Relaxed structures: HgZnS2

Films of HgZnS2 were cut with (010), (100) or (110) faces. Each has the bulk's composition, and bare surfaces. Indices refer to the conventional cell of the ordered crystal (Pmn21). The in-plane lattice was held at the bulk's, and all atoms relaxed.

HgZnS2 (Pmn21), relaxed in HSE06:
{"group": "Pmn2_1", "cell": {"a": 3.987, "b": 8.038, "c": 5.672}, "sites": [["Hg", "2a", 0, 0.1388, 0.9993], ["S", "2a", 0, 0.393, 0.2662], ["S", "2a", 0, 0.8621, 0.219], ["Zn", "2a", 0, 0.6171, 0.996]]}

The (010) surface of HgZnS2 (Pmn21), 8.0 Å film, relaxed in HSE06:
8
Lattice="5.6721 0 0 0 3.9866 0 0 0 18.7509" pbc="T T F"
S 4.105 1.993 6.293
Hg 5.406 0 6.935
Zn 2.936 1.993 8.293
S 1.623 0 8.555
S 4.459 1.993 10.196
Zn 0.1 0 10.458
Hg 2.57 1.993 11.816
S 1.268 0 12.458

The (010) surface of HgZnS2 (Pmn21), 8.0 Å film, relaxed in PBEsol:
8
Lattice="5.6184 0 0 0 3.9362 0 0 0 18.7509" pbc="T T F"
S 4.043 1.968 6.307
Hg 5.348 0 7
Zn 2.92 1.968 8.306
S 1.625 0 8.581
S 4.434 1.968 10.17
Zn 0.111 0 10.445
Hg 2.539 1.968 11.751
S 1.234 0 12.444

The (010) surface of HgZnS2 (Pmn21), 8.0 Å film, relaxed in r2SCAN:
8
Lattice="5.6583 0 0 0 3.9586 0 0 0 18.7509" pbc="T T F"
S 4.066 1.979 6.29
Hg 5.395 0 6.969
Zn 2.938 1.979 8.295
S 1.636 0 8.578
S 4.465 1.979 10.173
Zn 0.109 0 10.456
Hg 2.566 1.979 11.782
S 1.237 0 12.461

The (100) surface of HgZnS2 (Pmn21), 9.8 Å film, relaxed in HSE06:
20
Lattice="8.0383 0 0 0 5.6721 0 0 0 20.8725" pbc="T T F"
S 6.879 1.229 6.19
S 3.193 1.484 6.454
Hg 1.052 0.349 6.761
Zn 5.002 0.217 6.977
Hg 6.981 2.691 8.267
Zn 3.066 2.725 8.435
S 1.107 4.026 8.371
S 4.922 4.216 8.519
S 6.93 1.236 10.436
S 3.121 1.415 10.436
Hg 1.045 5.532 10.436
Zn 4.983 5.602 10.436
Zn 3.066 2.725 12.438
S 4.922 4.216 12.354
S 1.107 4.026 12.501
Hg 6.981 2.691 12.606
Zn 5.002 0.217 13.896
Hg 1.052 0.349 14.111
S 3.193 1.484 14.418
S 6.879 1.229 14.683

The (100) surface of HgZnS2 (Pmn21), 9.8 Å film, relaxed in PBEsol:
20
Lattice="7.958 0 0 0 5.6184 0 0 0 20.8725" pbc="T T F"
S 6.802 1.213 6.205
S 3.172 1.489 6.491
Hg 1.042 0.355 6.839
Zn 4.956 0.237 7.047
Hg 6.899 2.65 8.284
S 1.1 3.967 8.396
Zn 3.042 2.693 8.46
S 4.865 4.177 8.547
S 6.854 1.214 10.436
S 3.101 1.407 10.436
Hg 1.044 5.479 10.436
Zn 4.929 5.546 10.436
S 4.865 4.177 12.326
Zn 3.042 2.693 12.413
S 1.1 3.967 12.477
Hg 6.899 2.65 12.588
Zn 4.956 0.237 13.826
Hg 1.042 0.355 14.033
S 3.172 1.489 14.382
S 6.802 1.213 14.668

The (100) surface of HgZnS2 (Pmn21), 9.8 Å film, relaxed in r2SCAN:
20
Lattice="8.0329 0 0 0 5.6583 0 0 0 20.8725" pbc="T T F"
S 6.854 1.207 6.188
S 3.213 1.49 6.48
Hg 1.052 0.383 6.786
Zn 5 0.222 7.02
Hg 6.973 2.683 8.27
S 1.12 3.998 8.369
Zn 3.069 2.716 8.452
S 4.906 4.208 8.537
S 6.912 1.215 10.436
S 3.129 1.416 10.436
Hg 1.046 5.508 10.436
Zn 4.971 5.59 10.436
S 4.906 4.208 12.336
Zn 3.069 2.716 12.42
S 1.12 3.998 12.503
Hg 6.973 2.683 12.603
Zn 5 0.222 13.853
Hg 1.052 0.383 14.087
S 3.213 1.49 14.393
S 6.854 1.207 14.685

The (110) surface of HgZnS2 (Pmn21), 10.6 Å film, relaxed in HSE06:
24
Lattice="5.6721 0 0 0 8.9726 0 0 0 22.8085" pbc="T T F"
S 1.464 6.342 6.426
S 4.269 8.738 7.082
Hg 2.649 1.408 7.365
Zn 0.377 4.979 7.691
Zn 2.857 7.02 8.022
S 1.029 2.798 8.326
Hg 5.48 0.4 9.171
S 4.322 5.49 9.17
Hg 2.821 3.663 10.083
S 1.565 7.855 10.086
S 4.073 1.613 10.94
Zn 5.629 6.319 10.963
Zn 2.793 8.826 11.846
S 1.237 4.56 11.868
Hg 5.657 2.51 12.725
S 4.401 7.291 12.723
S 1.486 0.683 13.638
Hg 2.644 5.773 13.638
S 3.865 3.375 14.483
Zn 0.021 8.126 14.787
Zn 3.213 1.194 15.118
Hg 5.485 4.765 15.443
S 1.433 6.408 15.727
S 4.3 8.804 16.383

The (110) surface of HgZnS2 (Pmn21), 10.6 Å film, relaxed in PBEsol:
24
Lattice="5.6184 0 0 0 8.8783 0 0 0 22.8085" pbc="T T F"
S 1.372 6.406 6.529
S 4.265 8.602 7.124
Hg 2.629 1.355 7.434
Zn 0.395 4.949 7.759
Zn 2.832 6.967 8.105
S 0.991 2.777 8.337
Hg 5.449 0.395 9.205
S 4.274 5.43 9.193
Hg 2.78 3.598 10.079
S 1.587 7.762 10.115
Zn 5.584 6.257 10.945
S 4.033 1.583 10.952
S 1.224 4.525 11.857
Zn 2.774 8.73 11.864
Hg 5.589 2.51 12.73
S 4.396 7.225 12.693
S 1.464 0.678 13.616
Hg 2.64 5.713 13.603
S 3.8 3.331 14.471
Zn 0.022 8.019 14.704
Zn 3.204 1.159 15.049
Hg 5.439 4.753 15.374
S 1.456 6.384 15.685
S 4.181 8.58 16.279

The (110) surface of HgZnS2 (Pmn21), 10.6 Å film, relaxed in r2SCAN:
24
Lattice="5.6583 0 0 0 8.9553 0 0 0 22.8085" pbc="T T F"
S 1.433 6.378 6.473
S 4.249 8.714 7.085
Hg 2.626 1.405 7.419
Zn 0.4 4.977 7.725
Zn 2.853 7.019 8.05
S 0.988 2.812 8.348
Hg 5.476 0.353 9.175
S 4.322 5.502 9.171
Hg 2.826 3.674 10.096
S 1.595 7.822 10.107
S 4.053 1.595 10.933
Zn 5.627 6.306 10.954
S 1.224 4.566 11.875
Zn 2.798 8.81 11.854
Hg 5.655 2.487 12.712
S 4.424 7.294 12.702
S 1.493 0.659 13.637
Hg 2.647 5.808 13.634
S 3.817 3.349 14.46
Zn 0.024 8.097 14.758
Zn 3.229 1.185 15.083
Hg 5.456 4.756 15.39
S 1.42 6.402 15.723
S 4.262 8.738 16.335
